Relaxed structures: MgNi3

In MgNi3, one Mg atom in 9 (20-fold site) was replaced by Cd or In. All runs used one cell of 36 atoms, in which the atoms and the lattice relaxed.

MgNi3 (C2/m), spin-polarized, relaxed in r2SCAN:
{"group": "C2/m", "cell": {"a": 8.192, "b": 4.73, "c": 8.26, "beta": 109.32}, "sites": [["Mg", "2a", 0, 0, 0], ["Mg", "4i", 0.142, 0, 0.426], ["Ni", "2d", 0, 0.5, 0.5], ["Ni", "4i", 0.0846, 0.5, 0.2505], ["Ni", "4i", 0.1662, 0.5, 0.999], ["Ni", "8j", 0.1671, 0.2484, 0.7497]]}

MgNi3 (C2/m), spin-polarized, relaxed in PBEsol:
{"group": "C2/m", "cell": {"a": 8.153, "b": 4.706, "c": 8.228, "beta": 109.29}, "sites": [["Mg", "2a", 0, 0, 0], ["Mg", "4i", 0.1419, 0, 0.4256], ["Ni", "2d", 0, 0.5, 0.5], ["Ni", "4i", 0.0852, 0.5, 0.2518], ["Ni", "4i", 0.1666, 0.5, 0.9995], ["Ni", "8j", 0.1666, 0.2482, 0.7481]]}

Cd substituting for Mg (20-fold site) in MgNi3 (C2/m), 1 in 9, spin-polarized, relaxed in r2SCAN:
{"group": "C2/m", "cell": {"a": 8.195, "b": 14.198, "c": 8.271, "beta": 109.3}, "sites": [["Cd", "2a", 0, 0, 0], ["Mg", "4g", 0, 0.3333, 0], ["Mg", "4i", 0.1418, 0, 0.4257], ["Mg", "8j", 0.1421, 0.3334, 0.4262], ["Ni", "2d", 0, 0.5, 0.5], ["Ni", "4h", 0, 0.1665, 0.5], ["Ni", "4i", 0.0851, 0.5, 0.252], ["Ni", "4i", 0.1632, 0.5, 0.9988], ["Ni", "8j", 0.0846, 0.167, 0.2505], ["Ni", "8j", 0.1665, 0.2505, 0.7481], ["Ni", "8j", 0.1665, 0.4159, 0.7496], ["Ni", "8j", 0.1676, 0.1681, 0.9989], ["Ni", "8j", 0.1677, 0.083, 0.7498]]}

Cd substituting for Mg (20-fold site) in MgNi3 (C2/m), 1 in 9, spin-polarized, relaxed in PBEsol:
{"group": "C2/m", "cell": {"a": 8.154, "b": 14.121, "c": 8.236, "beta": 109.27}, "sites": [["Cd", "2a", 0, 0, 0], ["Mg", "4g", 0, 0.3334, 0], ["Mg", "4i", 0.1415, 0, 0.425], ["Mg", "8j", 0.142, 0.3334, 0.4257], ["Ni", "2d", 0, 0.5, 0.5], ["Ni", "4h", 0, 0.1665, 0.5], ["Ni", "4i", 0.0855, 0.5, 0.2529], ["Ni", "4i", 0.1645, 0.5, 0.9994], ["Ni", "8j", 0.0853, 0.1669, 0.2521], ["Ni", "8j", 0.1661, 0.4159, 0.7478], ["Ni", "8j", 0.1661, 0.2506, 0.7469], ["Ni", "8j", 0.167, 0.0828, 0.748], ["Ni", "8j", 0.1676, 0.1677, 0.9995]]}

In substituting for Mg (20-fold site) in MgNi3 (C2/m), 1 in 9, spin-polarized, relaxed in r2SCAN:
{"group": "C2/m", "cell": {"a": 8.187, "b": 14.182, "c": 8.288, "beta": 109.22}, "sites": [["In", "2a", 0, 0, 0], ["Mg", "4g", 0, 0.3334, 0], ["Mg", "4i", 0.143, 0, 0.4287], ["Mg", "8j", 0.1419, 0.3333, 0.426], ["Ni", "2d", 0, 0.5, 0.5], ["Ni", "4h", 0, 0.1671, 0.5], ["Ni", "4i", 0.0843, 0.5, 0.2504], ["Ni", "4i", 0.1665, 0.5, 0.9989], ["Ni", "8j", 0.0851, 0.1669, 0.2516], ["Ni", "8j", 0.1659, 0.1667, 0.9987], ["Ni", "8j", 0.1665, 0.416, 0.7486], ["Ni", "8j", 0.167, 0.2505, 0.7495], ["Ni", "8j", 0.1671, 0.0829, 0.7486]]}

In substituting for Mg (20-fold site) in MgNi3 (C2/m), 1 in 9, spin-polarized, relaxed in PBEsol:
{"group": "C2/m", "cell": {"a": 8.146, "b": 14.108, "c": 8.261, "beta": 109.2}, "sites": [["In", "2a", 0, 0, 0], ["Mg", "4g", 0, 0.3334, 0], ["Mg", "4i", 0.143, 0, 0.4283], ["Mg", "8j", 0.1418, 0.3333, 0.4256], ["Ni", "2d", 0, 0.5, 0.5], ["Ni", "4h", 0, 0.1674, 0.5], ["Ni", "4i", 0.0846, 0.5, 0.2512], ["Ni", "4i", 0.1684, 0.5, 0.9996], ["Ni", "8j", 0.0858, 0.1669, 0.2533], ["Ni", "8j", 0.1656, 0.1659, 0.9993], ["Ni", "8j", 0.1659, 0.4159, 0.7468], ["Ni", "8j", 0.1664, 0.0829, 0.7466], ["Ni", "8j", 0.1666, 0.2505, 0.7487]]}
